Computed properties of PdNiGe2 (P21/c)

The starting structure is that of NiGe (Pnma), with 1/2 of the Ni replaced by Pd in one ordered arrangement.

We optimised the atoms and lattice with plane-wave PBE in Quantum ESPRESSO, keeping the symmetry. For comparison we relaxed it with the machine-learned potential SevenNet-0.

Computing times, on virtual CPUs of a shared server
Method | k-points | One run
PBE (Quantum ESPRESSO) | 5×5×5 | 3.7 min on 16 CPUs
SevenNet-0 | n/a | under 1 s on 1 CPU
One run is the wall time to compute the 16-atom cell from scratch, at fixed geometry with those k-points, plus any analysis of its bands, orbitals and charges, which differs between methods.

The density of states is a broadened average over interpolated bands, and can be 20% or more from the value at the Fermi level itself. The properties listed below are for a state with no moment on Ni.

The crystal is monoclinic (P21/c). Its primitive cell in POSCAR format:
PdNiGe2
1.0
7.0543 0 0.0079
0 5.6053 0
-3.4157 0 6.1722
Ni Ge Pd
4 8 4
Direct
0.283 0.9964 0.4756
0.717 0.0036 0.5244
0.717 0.4964 0.0244
0.283 0.5036 0.9756
0.921 0.3262 0.8382
0.079 0.6738 0.1618
0.079 0.8262 0.6618
0.921 0.1737 0.3382
0.4177 0.3015 0.3333
0.5823 0.6985 0.6667
0.5823 0.8015 0.1667
0.4177 0.1985 0.8333
0.2201 0.4977 0.5313
0.7799 0.5023 0.4687
0.7799 0.9977 0.9687
0.2201 0.0023 0.0313

Formation energy (eV/atom): PBE gives −0.338, SevenNet-0 gives −0.349
Volume per atom (Å³): PBE gives 15.26, SevenNet-0 gives 15.13
Bulk modulus (GPa): SevenNet-0 gives 117
Density of states within 0.4 eV of E_F (states/eV per atom): PBE gives 0.34

It has no band gap in PBE.

At 0 K, SevenNet-0 finds no imaginary vibration in a supercell of 64 atoms.